Relaxed structures: CsPbBr3

In CsPbBr3, every Br atom was replaced by Cl or I. Each began in the structure of CsPbBr3, and the atoms and the lattice relaxed within its symmetry.

CsPbBr3 (I4/mcm), relaxed in SG4 (VASP):
{"group": "I4/mcm", "cell": {"a": 8.179, "c": 11.92}, "sites": [["Br", "4a", 0, 0, 0.25], ["Br", "8h", 0.1901, 0.3099, 0.5], ["Cs", "4b", 0, 0.5, 0.25], ["Pb", "4c", 0, 0, 0]]}

CsPbCl3 (I4/mcm), relaxed in HSE06 (VASP):
{"group": "I4/mcm", "cell": {"a": 7.915, "c": 11.524}, "sites": [["Cl", "4a", 0, 0, 0.25], ["Cl", "8h", 0.1917, 0.3083, 0.5], ["Cs", "4b", 0, 0.5, 0.25], ["Pb", "4c", 0, 0, 0]]}

CsPbCl3 (I4/mcm), relaxed in r2SCAN (VASP):
{"group": "I4/mcm", "cell": {"a": 7.862, "c": 11.497}, "sites": [["Cl", "4a", 0, 0, 0.25], ["Cl", "8h", 0.1901, 0.3099, 0.5], ["Cs", "4b", 0, 0.5, 0.25], ["Pb", "4c", 0, 0, 0]]}

CsPbCl3 (I4/mcm), relaxed in SG4 (VASP):
{"group": "I4/mcm", "cell": {"a": 7.838, "c": 11.396}, "sites": [["Cl", "4a", 0, 0, 0.25], ["Cl", "8h", 0.1921, 0.3079, 0.5], ["Cs", "4b", 0, 0.5, 0.25], ["Pb", "4c", 0, 0, 0]]}

CsPbI3 (I4/mcm), relaxed in HSE06 (VASP):
{"group": "I4/mcm", "cell": {"a": 8.79, "c": 12.879}, "sites": [["Cs", "4b", 0, 0.5, 0.25], ["I", "4a", 0, 0, 0.25], ["I", "8h", 0.1867, 0.3133, 0.5], ["Pb", "4c", 0, 0, 0]]}

CsPbI3 (I4/mcm), relaxed in r2SCAN (VASP):
{"group": "I4/mcm", "cell": {"a": 8.76, "c": 12.89}, "sites": [["Cs", "4b", 0, 0.5, 0.25], ["I", "4a", 0, 0, 0.25], ["I", "8h", 0.1855, 0.3145, 0.5], ["Pb", "4c", 0, 0, 0]]}

CsPbI3 (I4/mcm), relaxed in SG4 (VASP):
{"group": "I4/mcm", "cell": {"a": 8.666, "c": 12.693}, "sites": [["Cs", "4b", 0, 0.5, 0.25], ["I", "4a", 0, 0, 0.25], ["I", "8h", 0.1865, 0.3135, 0.5], ["Pb", "4c", 0, 0, 0]]}

CsPbCl3 (I4/mcm), held on the lattice of CsPbBr3, relaxed in HSE06 (VASP):
{"group": "I4/mcm", "cell": {"a": 8.27, "c": 12.07}, "sites": [["Cl", "4a", 0, 0, 0.25], ["Cl", "8h", 0.2115, 0.2885, 0.5], ["Cs", "4b", 0, 0.5, 0.25], ["Pb", "4c", 0, 0, 0]]}

CsPbCl3 (I4/mcm), held on the lattice of CsPbBr3, relaxed in PBEsol (VASP):
{"group": "I4/mcm", "cell": {"a": 8.115, "c": 11.912}, "sites": [["Cl", "4a", 0, 0, 0.25], ["Cl", "8h", 0.2051, 0.2949, 0.5], ["Cs", "4b", 0, 0.5, 0.25], ["Pb", "4c", 0, 0, 0]]}

CsPbCl3 (I4/mcm), held on the lattice of CsPbBr3, relaxed in r2SCAN (VASP):
{"group": "I4/mcm", "cell": {"a": 8.221, "c": 12.052}, "sites": [["Cl", "4a", 0, 0, 0.25], ["Cl", "8h", 0.2098, 0.2902, 0.5], ["Cs", "4b", 0, 0.5, 0.25], ["Pb", "4c", 0, 0, 0]]}

CsPbCl3 (I4/mcm), held on the lattice of CsPbBr3, relaxed in SG4 (VASP):
{"group": "I4/mcm", "cell": {"a": 8.179, "c": 11.92}, "sites": [["Cl", "4a", 0, 0, 0.25], ["Cl", "8h", 0.2131, 0.2869, 0.5], ["Cs", "4b", 0, 0.5, 0.25], ["Pb", "4c", 0, 0, 0]]}
